Relaxed structures: Pb2SSe

One point defect at a time was put into Pb2SSe: Se vacancy; Pb vacancy; S interstitial. The perfect cell has 28 atoms. Its lattice was held, and the atoms relaxed.

A neutral Se vacancy in Pb2SSe (R-3m), 28-atom cell, relaxed in PBEsol (GPAW):
{"group": "R-3", "cell": {"a": 11.214, "c": 20.758}, "sites": [["Pb", "6c", 0, 0, 0.2474], ["Pb", "18f", 0.0441, 0.2288, 0.9147], ["Pb", "18f", 0.05, 0.2392, 0.4198], ["S", "3b", 0, 0, 0.5], ["S", "18f", 0.0405, 0.2385, 0.168], ["Se", "18f", 0.0511, 0.2412, 0.6671]]}

A neutral Pb vacancy in Pb2SSe (R-3m), 28-atom cell, relaxed in PBEsol (GPAW):
{"group": "R3", "cell": {"a": 11.214, "c": 20.758}, "sites": [["Pb", "3a", 0, 0, 0.6108], ["Pb", "9b", 0.0453, 0.2348, 0.276], ["Pb", "9b", 0.0514, 0.2443, 0.7701], ["Pb", "9b", 0.1408, 0.7071, 0.6105], ["Pb", "9b", 0.1425, 0.7192, 0.1043], ["S", "3a", 0, 0, 0.3598], ["S", "9b", 0.0544, 0.2557, 0.022], ["S", "9b", 0.14, 0.7119, 0.3568], ["Se", "3a", 0, 0, 0.8553], ["Se", "9b", 0.047, 0.2385, 0.5255], ["Se", "9b", 0.1399, 0.7205, 0.858]]}

A neutral S interstitial in Pb2SSe (R-3m), 28-atom cell, relaxed in PBEsol (GPAW):
{"group": "P-1", "cell": {"a": 9.476, "b": 9.476, "c": 9.476, "alpha": 72.55, "beta": 72.55, "gamma": 72.55}, "sites": [["Pb", "2i", 0.044, 0.8222, 0.3976], ["Pb", "2i", 0.107, 0.4539, 0.1792], ["Pb", "2i", 0.142, 0.1328, 0.9588], ["Pb", "2i", 0.2489, 0.7515, 0.7462], ["Pb", "2i", 0.3215, 0.3932, 0.5379], ["Pb", "2i", 0.3857, 0.0212, 0.3182], ["Pb", "2i", 0.482, 0.6395, 0.1292], ["S", "2i", 0.0662, 0.1416, 0.2865], ["S", "2i", 0.2021, 0.4279, 0.8558], ["S", "2i", 0.3599, 0.7021, 0.4359], ["S", "2i", 0.4093, 0.9489, 0.0248], ["Se", "1g", 0, 0.5, 0.5], ["Se", "2i", 0.17, 0.7705, 0.077], ["Se", "2i", 0.2806, 0.069, 0.6392], ["Se", "2i", 0.4247, 0.3343, 0.2208]]}
